Relaxed structures: HfWO5

In HfWO5, one O atom in 20 (site 5 of 5) was replaced by N, F or Cl. All runs used one cell of 28 atoms, in which the atoms and the lattice relaxed.

N substituting for O (site 5 of 5) in HfWO5 (Pm), 1 in 20, relaxed in r2SCAN:
28
Lattice="0 -7.587 0 2.4452 -3.7935 6.7138 -5.2509 0 6.2219" pbc="T T T"
O 0.514 -5.703 1.857
O 0.514 -1.884 1.857
O -2.189 -7.587 3.186
O -2.31 -3.793 3.257
W -2.15 -7.587 4.959
W -2.223 -3.793 5.034
O -4.25 -7.587 5.128
O -2.317 -5.697 5.066
O -2.317 -1.89 5.066
W 1.656 -7.587 5.185
W 1.662 -3.793 5.231
O 1.514 -9.487 5.295
O 1.514 -5.687 5.295
O -4.254 -3.793 5.313
O -0.38 -7.587 5.41
O -0.423 -3.793 5.495
O -2.449 -7.587 6.945
O -2.476 -3.793 7.017
O 1.415 -3.793 7.22
O 1.355 -7.587 7.321
Hf -4.333 -7.587 7.648
Hf -4.421 -3.793 7.645
Hf -0.522 -3.793 7.889
Hf -0.543 -7.587 7.965
O -0.907 -9.499 8.282
O -0.907 -5.675 8.282
N -3.539 -7.587 9.638
O -3.706 -3.793 9.676

N substituting for O (site 5 of 5) in HfWO5 (Pm), 1 in 20, relaxed in PBEsol:
28
Lattice="0 -7.5919 0 2.4022 -3.796 6.6959 -5.2965 0 6.2556" pbc="T T T"
O 0.535 -5.705 1.84
O 0.535 -1.887 1.84
O -2.252 -7.592 3.207
O -2.364 -3.796 3.27
W -2.209 -7.592 4.987
O -2.359 -5.7 5.084
W -2.274 -3.796 5.051
O -2.359 -1.892 5.084
O -4.292 -7.592 5.162
W 1.602 -7.592 5.189
W 1.609 -3.796 5.228
O 1.474 -9.493 5.287
O 1.474 -5.691 5.287
O -4.293 -3.796 5.336
O -0.426 -7.592 5.432
O -0.461 -3.796 5.497
O -2.488 -7.592 6.971
O -2.507 -3.796 7.036
O 1.381 -3.796 7.218
O 1.33 -7.592 7.313
Hf -4.373 -7.592 7.668
Hf -4.45 -3.796 7.664
Hf -0.573 -7.592 7.945
Hf -0.555 -3.796 7.881
O -0.931 -9.503 8.263
O -0.931 -5.681 8.263
N -3.665 -7.592 9.668
O -3.806 -3.796 9.701

F substituting for O (site 5 of 5) in HfWO5 (Pm), 1 in 20, relaxed in r2SCAN:
28
Lattice="0 -7.5268 0 2.6148 -3.7634 6.7915 -4.9637 0 6.0573" pbc="T T T"
O 0.484 -5.607 1.851
O 0.484 -1.92 1.851
O -2.171 -3.763 3.077
O -1.953 -7.527 3.196
W -1.938 -3.763 4.816
O -0.074 -3.763 4.902
W -2.025 -7.527 4.993
O -1.998 -5.647 5.003
O -1.998 -1.879 5.003
W 1.797 -3.763 5.109
O 1.808 -9.377 5.237
O -4.003 -7.527 5.196
O 1.808 -5.677 5.237
O -3.954 -3.763 5.211
W 1.782 -7.527 5.495
O -0.203 -7.527 5.634
O -2.025 -3.763 6.841
O -2.339 -7.527 6.986
O 1.361 -3.763 7.164
O 1.56 -7.527 7.325
Hf -4.311 -7.527 7.441
Hf -3.936 -3.763 7.511
Hf -0.46 -7.527 7.921
Hf -0.397 -3.763 8.168
O -0.797 -9.377 8.441
O -0.797 -5.677 8.441
O -2.801 -3.763 9.42
F -3.442 -7.527 9.563

F substituting for O (site 5 of 5) in HfWO5 (Pm), 1 in 20, relaxed in PBEsol:
28
Lattice="0 -7.537 0 2.5299 -3.7685 6.7668 -5.0998 0 6.1497" pbc="T T T"
O 0.5 -5.629 1.816
O 0.5 -1.908 1.816
O -2.282 -3.768 3.146
O -2.141 -7.537 3.247
W -2.071 -3.768 4.901
W -2.142 -7.537 5.045
O -0.202 -3.768 5.037
O -2.119 -5.655 5.062
W 1.695 -3.768 5.134
O -2.119 -1.882 5.062
O 1.705 -9.391 5.245
O 1.705 -5.683 5.245
O -4.125 -7.537 5.272
O -4.088 -3.768 5.266
W 1.689 -7.537 5.482
O -0.292 -7.537 5.617
O -2.18 -3.768 6.922
O -2.411 -7.537 7.034
O 1.337 -3.768 7.176
O 1.488 -7.537 7.327
Hf -4.375 -7.537 7.499
Hf -4.08 -3.768 7.59
Hf -0.518 -7.537 7.926
Hf -0.442 -3.768 8.109
O -0.861 -9.403 8.388
O -0.861 -5.671 8.388
O -3.123 -3.768 9.522
F -3.596 -7.537 9.64

Cl substituting for O (site 5 of 5) in HfWO5 (Pm), 1 in 20, relaxed in r2SCAN (doubtful):
28
Lattice="0 -7.5426 0 2.4235 -3.7713 6.9792 -5.2512 0 6.4828" pbc="T T T"
O 0.54 -5.685 1.805
O 0.54 -1.858 1.805
O -2.509 -7.543 3.409
O -2.557 -3.771 3.554
W -2.262 -7.543 5.218
O -2.307 -5.66 5.337
W -2.306 -3.771 5.339
O -2.307 -1.883 5.337
O -0.375 -7.543 5.393
O -0.424 -3.771 5.43
W 1.496 -3.771 5.388
O -4.308 -7.543 5.5
O 1.504 -9.393 5.568
O 1.504 -5.692 5.568
O -4.286 -3.771 5.801
W 1.452 -7.543 5.931
O -2.457 -7.543 7.176
O -2.356 -3.771 7.379
O 1.293 -3.771 7.425
Hf -4.455 -7.543 7.663
O 1.241 -7.543 7.7
Hf -4.262 -3.771 8.046
O -0.624 -9.381 8.103
O -0.624 -5.704 8.103
Hf -0.473 -3.771 8.374
Hf -0.863 -7.543 8.612
Cl -3.024 -7.543 9.949
O -3.548 -3.771 10.093

Cl substituting for O (site 5 of 5) in HfWO5 (Pm), 1 in 20, relaxed in PBEsol:
28
Lattice="0 -7.5394 0 2.4119 -3.7697 6.9511 -5.2567 0 6.4673" pbc="T T T"
O 0.541 -5.686 1.807
O 0.541 -1.853 1.807
O -2.522 -7.539 3.394
O -2.579 -3.77 3.546
W -2.274 -7.539 5.206
O -2.315 -5.657 5.323
W -2.317 -3.77 5.336
O -2.315 -1.882 5.323
O -0.384 -7.539 5.374
O -0.434 -3.77 5.423
W 1.485 -3.77 5.375
O 1.495 -9.389 5.54
O -4.308 -7.539 5.486
O 1.495 -5.69 5.54
O -4.29 -3.77 5.785
W 1.445 -7.539 5.898
O -2.459 -7.539 7.164
O -2.37 -3.77 7.367
O 1.29 -3.77 7.4
Hf -4.453 -7.539 7.65
O 1.238 -7.539 7.681
Hf -4.283 -3.77 8.021
O -0.626 -9.377 8.054
O -0.626 -5.701 8.054
Hf -0.483 -3.77 8.337
Hf -0.862 -7.539 8.574
Cl -3.026 -7.539 9.918
O -3.585 -3.77 10.057
